Relaxed structures: CuAlTe2

In CuAlTe2, one Cu atom in 8 was replaced by Zn, Ag or Cd. All runs used one cell of 32 atoms, in which the atoms and the lattice relaxed.

Zn substituting for Cu in CuAlTe2 (I-42d), 1 in 8, relaxed in r2SCAN (VASP):
{"group": "I-4", "cell": {"a": 8.612, "c": 23.958}, "sites": [["Al", "4e", 0, 0, 0.2491], ["Al", "4f", 0, 0.5, 0.0005], ["Al", "8g", 0.2464, 0.2491, 0.1236], ["Cu", "2a", 0, 0, 0], ["Cu", "2b", 0, 0, 0.5], ["Cu", "2c", 0, 0.5, 0.25], ["Cu", "8g", 0.2467, 0.7511, 0.1244], ["Te", "8g", 0.0037, 0.7454, 0.1876], ["Te", "8g", 0.004, 0.7509, 0.6855], ["Te", "8g", 0.0047, 0.2448, 0.4374], ["Te", "8g", 0.0048, 0.2457, 0.938], ["Zn", "2d", 0, 0.5, 0.75]]}

Zn substituting for Cu in CuAlTe2 (I-42d), 1 in 8, relaxed in PBEsol (Quantum ESPRESSO):
{"group": "I-4", "cell": {"a": 8.556, "c": 23.839}, "sites": [["Al", "4e", 0, 0, 0.2482], ["Al", "4f", 0, 0.5, 0.0006], ["Al", "8g", 0.2461, 0.2492, 0.1234], ["Cu", "2a", 0, 0, 0], ["Cu", "2b", 0, 0, 0.5], ["Cu", "2c", 0, 0.5, 0.25], ["Cu", "8g", 0.2475, 0.7513, 0.1245], ["Te", "8g", 0.0051, 0.7505, 0.6855], ["Te", "8g", 0.0055, 0.7428, 0.1874], ["Te", "8g", 0.0065, 0.2442, 0.9381], ["Te", "8g", 0.0065, 0.2431, 0.4374], ["Zn", "2d", 0, 0.5, 0.75]]}

Ag substituting for Cu in CuAlTe2 (I-42d), 1 in 8, relaxed in r2SCAN (VASP):
{"group": "I-4", "cell": {"a": 8.597, "c": 24.059}, "sites": [["Ag", "2d", 0, 0.5, 0.75], ["Al", "4e", 0, 0, 0.2505], ["Al", "4f", 0, 0.5, 0.502], ["Al", "8g", 0.247, 0.2528, 0.1241], ["Cu", "2a", 0, 0, 0], ["Cu", "2b", 0, 0, 0.5], ["Cu", "2c", 0, 0.5, 0.25], ["Cu", "8g", 0.2446, 0.7485, 0.1234], ["Te", "8g", 0.0028, 0.2445, 0.937], ["Te", "8g", 0.0038, 0.7461, 0.1879], ["Te", "8g", 0.0039, 0.249, 0.4392], ["Te", "8g", 0.0048, 0.7579, 0.6831]]}

Ag substituting for Cu in CuAlTe2 (I-42d), 1 in 8, relaxed in PBEsol (Quantum ESPRESSO):
{"group": "I-4", "cell": {"a": 8.543, "c": 23.939}, "sites": [["Ag", "2d", 0, 0.5, 0.75], ["Al", "4e", 0, 0, 0.2505], ["Al", "4f", 0, 0.5, 0.5021], ["Al", "8g", 0.2472, 0.2527, 0.1242], ["Cu", "2a", 0, 0, 0], ["Cu", "2b", 0, 0, 0.5], ["Cu", "2c", 0, 0.5, 0.25], ["Cu", "8g", 0.2439, 0.748, 0.1234], ["Te", "8g", 0.0045, 0.2428, 0.9369], ["Te", "8g", 0.005, 0.7445, 0.188], ["Te", "8g", 0.0053, 0.2475, 0.4392], ["Te", "8g", 0.0068, 0.7562, 0.683]]}

Cd substituting for Cu in CuAlTe2 (I-42d), 1 in 8, relaxed in r2SCAN (VASP):
{"group": "I-4", "cell": {"a": 8.64, "c": 24.141}, "sites": [["Al", "4e", 0, 0, 0.2477], ["Al", "4f", 0, 0.5, 0.5024], ["Al", "8g", 0.2432, 0.2535, 0.1224], ["Cd", "2d", 0, 0.5, 0.75], ["Cu", "2a", 0, 0, 0], ["Cu", "2b", 0, 0, 0.5], ["Cu", "2c", 0, 0.5, 0.25], ["Cu", "8g", 0.2419, 0.7478, 0.1228], ["Te", "8g", 0.0042, 0.743, 0.1876], ["Te", "8g", 0.0043, 0.2435, 0.937], ["Te", "8g", 0.0049, 0.7648, 0.6814], ["Te", "8g", 0.0055, 0.2485, 0.4397]]}

Cd substituting for Cu in CuAlTe2 (I-42d), 1 in 8, relaxed in PBEsol (Quantum ESPRESSO):
{"group": "I-4", "cell": {"a": 8.587, "c": 23.988}, "sites": [["Al", "4e", 0, 0, 0.2473], ["Al", "4f", 0, 0.5, 0.5024], ["Al", "8g", 0.243, 0.2531, 0.1223], ["Cd", "2d", 0, 0.5, 0.75], ["Cu", "2a", 0, 0, 0], ["Cu", "2b", 0, 0, 0.5], ["Cu", "2c", 0, 0.5, 0.25], ["Cu", "8g", 0.2425, 0.7478, 0.123], ["Te", "8g", 0.0058, 0.7411, 0.1876], ["Te", "8g", 0.0061, 0.7639, 0.6813], ["Te", "8g", 0.0063, 0.2418, 0.9371], ["Te", "8g", 0.0069, 0.2468, 0.4397]]}
